Relaxed structures: AgAuBr4

In AgAuBr4, every Br atom was replaced by Cl or I. Each began in the structure of AgAuBr4, and the atoms and the lattice relaxed within its symmetry.

AgAuBr4 (C2/m), unstable to distortion according to a learned potential, relaxed in rev-vdW-DF2 (VASP) (doubtful: two programs disagree under rev-vdW-DF2):
{"group": "C2/m", "cell": {"a": 7.759, "b": 6.956, "c": 7.738, "beta": 119.9}, "sites": [["Ag", "2a", 0, 0, 0], ["Au", "2c", 0, 0, 0.5], ["Br", "4i", 0.2386, 0.5, 0.1414], ["Br", "4i", 0.2409, 0.5, 0.6001]]}

AgAuCl4 (C2/m), unstable to distortion according to a learned potential, relaxed in rev-vdW-DF2 (VASP) (doubtful: two programs disagree under rev-vdW-DF2):
{"group": "C2/m", "cell": {"a": 7.408, "b": 6.488, "c": 7.406, "beta": 119.38}, "sites": [["Ag", "2a", 0, 0, 0], ["Au", "2d", 0, 0.5, 0.5], ["Cl", "4i", 0.0905, 0.5, 0.8481], ["Cl", "4i", 0.1502, 0, 0.4014]]}

AgAuI4 (C2/m), unstable to distortion according to a learned potential, relaxed in rev-vdW-DF2 (VASP):
{"group": "C2/m", "cell": {"a": 8.353, "b": 7.624, "c": 8.155, "beta": 119.27}, "sites": [["Ag", "2a", 0, 0, 0], ["Au", "2c", 0, 0, 0.5], ["I", "4i", 0.2412, 0.5, 0.1343], ["I", "4i", 0.2415, 0.5, 0.6072]]}

AgAuCl4 (C2/m), held on the lattice of AgAuBr4, relaxed in r2SCAN+D3(BJ) (VASP) (doubtful: two programs disagree under rev-vdW-DF2):
{"group": "C2/m", "cell": {"a": 7.78, "b": 6.911, "c": 7.722, "beta": 119.79}, "sites": [["Ag", "2a", 0, 0, 0], ["Au", "2c", 0, 0, 0.5], ["Cl", "4i", 0.2256, 0, 0.3879], ["Cl", "4i", 0.2474, 0, 0.8303]]}

AgAuCl4 (C2/m), held on the lattice of AgAuBr4, relaxed in rev-vdW-DF2 (VASP) (doubtful: two programs disagree under rev-vdW-DF2):
{"group": "C2/m", "cell": {"a": 7.758, "b": 6.956, "c": 7.738, "beta": 119.9}, "sites": [["Ag", "2a", 0, 0, 0], ["Au", "2c", 0, 0, 0.5], ["Cl", "4i", 0.2263, 0, 0.3855], ["Cl", "4i", 0.2487, 0.5, 0.1682]]}
